Relaxed structures: NbW3S8

Biaxial strain was applied to NbW3S8 in the (010) plane. Positive strain is tensile. Indices refer to the conventional cell of the ordered crystal (Imm2). On the hexagonal axes of the simpler crystal in which Nb and W aren't told apart, (010) is of the type {0001}. The atoms and the rest of the lattice relaxed, so that the only stress is the imposed one.

NbW3S8 (Imm2), relaxed in r2SCAN+D3(BJ) (VASP):
{"group": "Imm2", "cell": {"a": 3.21, "b": 24.462, "c": 5.567}, "sites": [["Nb", "2a", 0, 0, 0.6718], ["S", "4d", 0, 0.063, 0.3286], ["S", "4d", 0, 0.1869, 0.6666], ["S", "4d", 0, 0.3131, 0.6665], ["S", "4d", 0, 0.4354, 0.3379], ["W", "2b", 0, 0.5, 0.6622], ["W", "4d", 0, 0.25, 0.3333]]}

NbW3S8 (Imm2), relaxed in rev-vdW-DF2 (VASP):
{"group": "Imm2", "cell": {"a": 3.209, "b": 24.454, "c": 5.565}, "sites": [["Nb", "2a", 0, 0, 0.3292], ["S", "4d", 0, 0.0638, 0.6712], ["S", "4d", 0, 0.1862, 0.3333], ["S", "4d", 0, 0.3138, 0.3334], ["S", "4d", 0, 0.4348, 0.6623], ["W", "2b", 0, 0.5, 0.3371], ["W", "4d", 0, 0.25, 0.6666]]}

NbW3S8 (Imm2), -1% biaxial strain in the (010) plane, relaxed in r2SCAN+D3(BJ) (VASP):
{"group": "Imm2", "cell": {"a": 3.178, "b": 24.542, "c": 5.511}, "sites": [["Nb", "2a", 0, 0, 0.3282], ["S", "4d", 0, 0.0633, 0.6711], ["S", "4d", 0, 0.1866, 0.3333], ["S", "4d", 0, 0.3134, 0.3334], ["S", "4d", 0, 0.4351, 0.6625], ["W", "2b", 0, 0.5, 0.3379], ["W", "4d", 0, 0.25, 0.6666]]}

NbW3S8 (Imm2), -1% biaxial strain in the (010) plane, relaxed in rev-vdW-DF2 (VASP):
{"group": "Imm2", "cell": {"a": 3.177, "b": 24.533, "c": 5.509}, "sites": [["Nb", "2a", 0, 0, 0.3292], ["S", "4d", 0, 0.0641, 0.6709], ["S", "4d", 0, 0.1859, 0.3333], ["S", "4d", 0, 0.3141, 0.3334], ["S", "4d", 0, 0.4345, 0.6626], ["W", "2b", 0, 0.5, 0.3371], ["W", "4d", 0, 0.25, 0.6666]]}

NbW3S8 (Imm2), -2% biaxial strain in the (010) plane, relaxed in r2SCAN+D3(BJ) (VASP):
{"group": "Imm2", "cell": {"a": 3.146, "b": 24.621, "c": 5.456}, "sites": [["Nb", "2a", 0, 0, 0.3282], ["S", "4d", 0, 0.0635, 0.6709], ["S", "4d", 0, 0.1864, 0.3332], ["S", "4d", 0, 0.3136, 0.3334], ["S", "4d", 0, 0.4348, 0.6628], ["W", "2b", 0, 0.5, 0.3381], ["W", "4d", 0, 0.25, 0.6666]]}

NbW3S8 (Imm2), -2% biaxial strain in the (010) plane, relaxed in rev-vdW-DF2 (VASP):
{"group": "Imm2", "cell": {"a": 3.145, "b": 24.624, "c": 5.454}, "sites": [["Nb", "2a", 0, 0, 0.6706], ["S", "4d", 0, 0.0644, 0.3292], ["S", "4d", 0, 0.1857, 0.6668], ["S", "4d", 0, 0.3143, 0.6666], ["S", "4d", 0, 0.4342, 0.3371], ["W", "2b", 0, 0.5, 0.6631], ["W", "4d", 0, 0.25, 0.3334]]}

NbW3S8 (Imm2), -3% biaxial strain in the (010) plane, relaxed in r2SCAN+D3(BJ) (VASP):
{"group": "Imm2", "cell": {"a": 3.114, "b": 24.703, "c": 5.4}, "sites": [["Nb", "2a", 0, 0, 0.672], ["S", "4d", 0, 0.0638, 0.3294], ["S", "4d", 0, 0.1861, 0.6669], ["S", "4d", 0, 0.3139, 0.6667], ["S", "4d", 0, 0.4344, 0.3368], ["W", "2b", 0, 0.5, 0.6616], ["W", "4d", 0, 0.25, 0.3335]]}

NbW3S8 (Imm2), -3% biaxial strain in the (010) plane, relaxed in rev-vdW-DF2 (VASP):
{"group": "Imm2", "cell": {"a": 3.113, "b": 24.715, "c": 5.398}, "sites": [["Nb", "2a", 0, 0, 0.3293], ["S", "4d", 0, 0.0646, 0.6705], ["S", "4d", 0, 0.1854, 0.3332], ["S", "4d", 0, 0.3146, 0.3333], ["S", "4d", 0, 0.4339, 0.6632], ["W", "2b", 0, 0.5, 0.3372], ["W", "4d", 0, 0.25, 0.6665]]}

NbW3S8 (Imm2), -3% biaxial strain in the (010) plane, other dimensions held, relaxed in r2SCAN+D3(BJ) (VASP):
{"group": "Imm2", "cell": {"a": 3.114, "b": 24.47, "c": 5.4}, "sites": [["Nb", "2a", 0, 0, 0.6717], ["S", "4d", 0, 0.0644, 0.3295], ["S", "4d", 0, 0.1856, 0.6667], ["S", "4d", 0, 0.3144, 0.6666], ["S", "4d", 0, 0.4339, 0.337], ["W", "2b", 0, 0.5, 0.6621], ["W", "4d", 0, 0.25, 0.3334]]}

NbW3S8 (Imm2), -3% biaxial strain in the (010) plane, other dimensions held, relaxed in rev-vdW-DF2 (VASP):
{"group": "Imm2", "cell": {"a": 3.113, "b": 24.454, "c": 5.398}, "sites": [["Nb", "2a", 0, 0, 0.3296], ["S", "4d", 0, 0.0653, 0.6705], ["S", "4d", 0, 0.1848, 0.3332], ["S", "4d", 0, 0.3152, 0.3333], ["S", "4d", 0, 0.4333, 0.6632], ["W", "2b", 0, 0.5, 0.3368], ["W", "4d", 0, 0.25, 0.6665]]}
